Computed properties of Sr2In2GaPb (P3m1)

The starting structure is that of SrHgPb (P6_3mc), with Hg replaced by In and half of the Pb replaced by Ga in one ordered arrangement.

GPAW relaxed the cell in PBE, with GPAW's PBE PAW data sets, plane waves to 550 eV, Gaussian smearing of 0.1 eV.

Computing times, on virtual CPUs of a shared server
Method | k-points | One run
PBE (GPAW) | 8×8×4 | 2.1 min on 2 CPUs
r2SCAN (VASP) | 8×8×4 | not given
One run is the wall time to compute the 6-atom cell from scratch, at fixed geometry with those k-points, plus any analysis of its bands, orbitals and charges, which differs between methods.

The density of states is a broadened average over interpolated bands, and can be 20% or more from the value at the Fermi level itself.

The crystal is trigonal (P3m1). Its primitive cell in extended XYZ format, in Å:
6
Lattice="2.4081 4.1709 0 -4.8162 0 0 0 0 9.4265" pbc="T T T"
Ga 0 2.781 3.638
Sr 0 0 1.782
Sr 0 0 6.233
In 0 2.781 9.318
In -2.408 1.39 4.116
Pb -2.408 1.39 8.283

Method | Formation energy (eV/atom) | Volume per atom (Å³) | Density of states at E_F (states/eV per atom)
PBE | −0.409 | 31.56 | 0.53

It has no band gap in PBE. The machine-learned potential PET-OMat-S has no result, as it relaxes the parent to another structure.